Relaxed structures: Al2BP3

In Al2BP3, one Al atom in 8 (site 1 of 2) was replaced by Si, Cd or Pb. All runs used one cell of 24 atoms, in which the atoms and the lattice relaxed.

Si substituting for Al (site 1 of 2) in Al2BP3 (P3m1), 1 in 8, relaxed in r2SCAN (VASP):
{"group": "P3m1", "cell": {"a": 7.283, "c": 9.032}, "sites": [["Al", "1b", "1/3", "2/3", 0.6874], ["Al", "3d", 0.3304, 0.1652, 0.6774], ["Al", "3d", 0.5018, 0.0036, 0.3252], ["B", "1c", "2/3", "1/3", 0.0024], ["B", "3d", 0.1622, 0.3244, 0.0059], ["P", "1a", 0, 0, 0.5643], ["P", "1b", "1/3", "2/3", 0.9486], ["P", "1c", "2/3", "1/3", 0.2202], ["P", "3d", 0.002, 0.501, 0.5826], ["P", "3d", 0.1646, 0.3292, 0.2247], ["P", "3d", 0.3264, 0.1632, 0.9388], ["Si", "1a", 0, 0, 0.3134]]}

Si substituting for Al (site 1 of 2) in Al2BP3 (P3m1), 1 in 8, relaxed in PBEsol (GPAW):
{"group": "P3m1", "cell": {"a": 7.238, "c": 9.087}, "sites": [["Al", "1b", "1/3", "2/3", 0.6882], ["Al", "3d", 0.3292, 0.1646, 0.6793], ["Al", "3d", 0.5028, 0.0056, 0.3267], ["B", "1c", "2/3", "1/3", 0.0007], ["B", "3d", 0.1641, 0.3282, 0.0057], ["P", "1a", 0, 0, 0.5624], ["P", "1b", "1/3", "2/3", 0.9488], ["P", "1c", "2/3", "1/3", 0.2167], ["P", "3d", 0.0015, 0.5007, 0.5822], ["P", "3d", 0.1655, 0.331, 0.2227], ["P", "3d", 0.3288, 0.1644, 0.9399], ["Si", "1a", 0, 0, 0.3134]]}

Cd substituting for Al (site 1 of 2) in Al2BP3 (P3m1), 1 in 8, relaxed in r2SCAN (VASP):
{"group": "P3m1", "cell": {"a": 7.292, "c": 9.267}, "sites": [["Al", "1b", "1/3", "2/3", 0.6747], ["Al", "3d", 0.3399, 0.17, 0.6834], ["Al", "3d", 0.5001, 0.0002, 0.3218], ["B", "1c", "2/3", "1/3", 0.0103], ["B", "3d", 0.1686, 0.3373, 0.0035], ["Cd", "1a", 0, 0, 0.3422], ["P", "1a", 0, 0, 0.606], ["P", "1b", "1/3", "2/3", 0.9312], ["P", "1c", "2/3", "1/3", 0.2227], ["P", "3d", 0.1721, 0.3441, 0.2135], ["P", "3d", 0.3394, 0.1697, 0.9394], ["P", "3d", 0.5003, 0.0006, 0.576]]}

Cd substituting for Al (site 1 of 2) in Al2BP3 (P3m1), 1 in 8, relaxed in PBEsol (GPAW):
{"group": "P3m1", "cell": {"a": 7.25, "c": 9.294}, "sites": [["Al", "1b", "1/3", "2/3", 0.6772], ["Al", "3d", 0.0005, 0.5002, 0.322], ["Al", "3d", 0.3404, 0.1702, 0.6849], ["B", "1c", "2/3", "1/3", 0.0094], ["B", "3d", 0.1682, 0.3364, 0.0027], ["Cd", "1a", 0, 0, 0.3425], ["P", "1a", 0, 0, 0.6033], ["P", "1b", "1/3", "2/3", 0.9334], ["P", "1c", "2/3", "1/3", 0.2207], ["P", "3d", 0.1706, 0.3412, 0.2122], ["P", "3d", 0.3388, 0.1694, 0.9407], ["P", "3d", 0.5002, 0.0003, 0.5753]]}

Pb substituting for Al (site 1 of 2) in Al2BP3 (P3m1), 1 in 8, relaxed in r2SCAN (VASP):
{"group": "P3m1", "cell": {"a": 7.339, "c": 9.311}, "sites": [["Al", "1b", "1/3", "2/3", 0.6733], ["Al", "3d", 0.3485, 0.1743, 0.6854], ["Al", "3d", 0.5001, 0.0003, 0.3194], ["B", "1c", "2/3", "1/3", 0.0129], ["B", "3d", 0.1686, 0.3371, 0.9997], ["P", "1a", 0, 0, 0.6327], ["P", "1b", "1/3", "2/3", 0.9286], ["P", "1c", "2/3", "1/3", 0.2248], ["P", "3d", 0.0005, 0.5002, 0.5736], ["P", "3d", 0.1769, 0.3539, 0.2102], ["P", "3d", 0.3412, 0.1706, 0.9397], ["Pb", "1a", 0, 0, 0.3434]]}

Pb substituting for Al (site 1 of 2) in Al2BP3 (P3m1), 1 in 8, relaxed in PBEsol (GPAW):
{"group": "P3m1", "cell": {"a": 7.292, "c": 9.337}, "sites": [["Al", "1b", "1/3", "2/3", 0.6764], ["Al", "3d", 0.3509, 0.1754, 0.6868], ["Al", "3d", 0.5002, 0.0004, 0.3199], ["B", "1c", "2/3", "1/3", 0.0119], ["B", "3d", 0.1677, 0.3353, 0.9989], ["P", "1a", 0, 0, 0.6303], ["P", "1b", "1/3", "2/3", 0.9316], ["P", "1c", "2/3", "1/3", 0.2225], ["P", "3d", 0.0015, 0.5008, 0.5725], ["P", "3d", 0.1762, 0.3523, 0.2086], ["P", "3d", 0.3402, 0.1701, 0.9408], ["Pb", "1a", 0, 0, 0.3446]]}
